Crystal record: Y5Fe2Co3Ge (Cmcm)

The starting structure is that of Y5Co5Ga (Cmcm), with the Co on one of its sites replaced by Fe, and Ga replaced by Ge.

VASP relaxed the atoms and the lattice in PBE, with PBE PAW potentials (Fe_pv, Co, Ge_d, Y_sv), a 520 eV cutoff, Gaussian smearing of 0.1 eV and 7×7×1 k-points along the computed cell's own vectors. The spins are collinear and spin–orbit coupling is left out, so no moment has an orbital part. An atom's moment is the part within a sphere round it, so the atoms' moments needn't add up to the cell's. In a test, such moments on V to Ni lay typically 0.2 to 0.4 μB from measured ordered moments. In a test, a search of spin orders like the one below ended with antiparallel spins for three in four known antiferromagnets, and with parallel ones for seven in eight ferromagnets.

Computing times, on virtual CPUs of a shared Intel Xeon server
Method | k-points | Work | Runs | Total CPU time
PBE (VASP) | 7×7×1 | 1 cell of 22 atoms, relaxed | 6 | 18 h
A total includes any relaxation, mostly from another method's geometry, and further runs for band edges, spin states, other properties or references, whose cells and meshes can differ.

The PBE formation energy is against the pure elements, each relaxed by the same method, and has no fitted corrections. In a test on known compounds, such values lay typically 0.05 eV per atom from measured enthalpies, and over 0.18 in one case of ten. It doesn't show whether the crystal is stable against other compounds.

The crystal is orthorhombic (Cmcm). Its 22-atom cell in POSCAR format:
Y5Fe2Co3Ge
1.0
2.0718 -5.0949 0
2.0718 5.0949 0
0 0 20.3615
Fe Co Ge Y
4 6 2 10
Direct
0.3102 0.6898 0.1539
0.6898 0.3102 0.8461
0.6898 0.3102 0.6539
0.3102 0.6898 0.3461
0.577 0.423 0.942
0.4175 0.5825 0.25
0.423 0.577 0.442
0.5825 0.4175 0.75
0.423 0.577 0.058
0.577 0.423 0.558
0 0 0
0 0 0.5
0.2813 0.7187 0.75
0.2858 0.7142 0.5647
0.0056 0.9944 0.3452
0.7187 0.2813 0.25
0.7142 0.2858 0.0647
0.9944 0.0056 0.8452
0.0056 0.9944 0.1548
0.7142 0.2858 0.4353
0.9944 0.0056 0.6548
0.2858 0.7142 0.9353

Spin moments in μB, in the same order of atoms:
PBE: 1.57 −1.57 −1.57 1.57 −0.55 0.52 0.55 −0.52 0.55 −0.55 0.00 0.00 0.24 0.11 −0.22 −0.24 −0.11 0.22 −0.22 −0.11 0.22 0.11

Property | Method and value
Net spin moment of the 22-atom cell | PBE gives 0.00 μB
Formation energy | PBE gives −0.255 eV/atom
Volume | PBE gives 19.54 Å³ per atom

In PBE the state given has antiparallel spins that cancel, and no gap or one of under 0.1 eV. Its spins started with sizes of 3 μB on Fe and 2.5 μB on Co. The crystal was first relaxed from a start with parallel spins, and two other patterns of signs were then tried at that geometry. The lower lay 7 meV per atom of Co or Fe below the first state, so it was relaxed in its turn and is the one given. The first had parallel spins, with a net moment of 6.66 μB for this cell. So small a difference leaves the true order open. The relaxation kept the symmetry of the atoms and their starting spins. Any distortions of under 0.02 Å were then averaged out.